Relaxed structures: Co3Ni

Films of Co3Ni with (100) faces were cut to different thicknesses. Each has the bulk's composition, and bare surfaces. The in-plane lattice was held at the bulk's, and all atoms relaxed.

Co3Ni (I4/mmm), spin-polarized, relaxed in PBEsol:
{"group": "I4/mmm", "cell": {"a": 3.48, "c": 6.873}, "sites": [["Co", "2a", 0, 0, 0], ["Co", "4d", 0, 0.5, 0.25], ["Ni", "2b", 0, 0, 0.5]]}

The (100) surface of Co3Ni (I4/mmm), 3.5 Å film, spin-polarized, relaxed in PBEsol:
8
Lattice="6.873 0 0 0 3.4801 0 0 0 14.7401" pbc="T T F"
Ni 0 1.74 6.472
Co 1.769 0 6.585
Co 5.104 0 6.585
Co 3.436 1.74 6.65
Co 0 0 8.09
Co 1.667 1.74 8.155
Co 5.206 1.74 8.155
Ni 3.436 0 8.268

The (100) surface of Co3Ni (I4/mmm), 3.5 Å film, spin-polarized, relaxed in r2SCAN:
8
Lattice="6.9189 0 0 0 3.5158 0 0 0 14.7401" pbc="T T F"
Co 1.696 0 6.544
Co 5.223 0 6.544
Co 3.459 1.758 6.513
Ni 0 1.758 6.586
Co 0 0 8.228
Ni 3.459 0 8.154
Co 1.763 1.758 8.196
Co 5.156 1.758 8.196

The (100) surface of Co3Ni (I4/mmm), 5.2 Å film, spin-polarized, relaxed in PBEsol:
12
Lattice="6.873 0 0 0 3.4801 0 0 0 16.4801" pbc="T T F"
Co 1.726 0 6.539
Co 5.147 0 6.539
Co 3.436 1.74 6.546
Ni 0 1.74 6.558
Co 0 0 8.24
Ni 3.436 0 8.24
Co 1.741 1.74 8.24
Co 5.132 1.74 8.24
Co 1.726 0 9.941
Co 5.147 0 9.941
Ni 0 1.74 9.922
Co 3.436 1.74 9.934

The (100) surface of Co3Ni (I4/mmm), 5.2 Å film, spin-polarized, relaxed in r2SCAN:
12
Lattice="6.9189 0 0 0 3.5158 0 0 0 16.4801" pbc="T T F"
Co 1.707 0 6.504
Co 5.212 0 6.504
Ni 0 1.758 6.519
Co 3.459 1.758 6.522
Co 0 0 8.24
Ni 3.459 0 8.24
Co 1.721 1.758 8.24
Co 5.198 1.758 8.24
Co 1.707 0 9.976
Co 5.212 0 9.976
Ni 0 1.758 9.961
Co 3.459 1.758 9.958

The (100) surface of Co3Ni (I4/mmm), 7.0 Å film, spin-polarized, relaxed in PBEsol:
16
Lattice="6.873 0 0 0 3.4801 0 0 0 18.2202" pbc="T T F"
Ni 0 1.74 6.55
Co 1.737 0 6.556
Co 5.136 0 6.556
Co 3.436 1.74 6.566
Co 0 0 8.204
Co 1.728 1.74 8.209
Co 5.145 1.74 8.209
Ni 3.436 0 8.252
Co 1.708 0 10.011
Co 5.165 0 10.011
Ni 0 1.74 9.968
Co 3.436 1.74 10.017
Co 0 0 11.655
Ni 3.436 0 11.67
Co 1.7 1.74 11.665
Co 5.173 1.74 11.665

The (100) surface of Co3Ni (I4/mmm), 7.0 Å film, spin-polarized, relaxed in r2SCAN:
16
Lattice="6.9189 0 0 0 3.5158 0 0 0 18.2202" pbc="T T F"
Co 1.709 0 6.509
Co 5.21 0 6.509
Ni 0 1.758 6.535
Co 3.459 1.758 6.522
Co 0 0 8.218
Ni 3.459 0 8.2
Co 1.729 1.758 8.227
Co 5.19 1.758 8.227
Co 1.731 0 9.993
Co 5.188 0 9.993
Ni 0 1.758 10.02
Co 3.459 1.758 10.002
Co 0 0 11.698
Ni 3.459 0 11.685
Co 1.751 1.758 11.711
Co 5.168 1.758 11.711
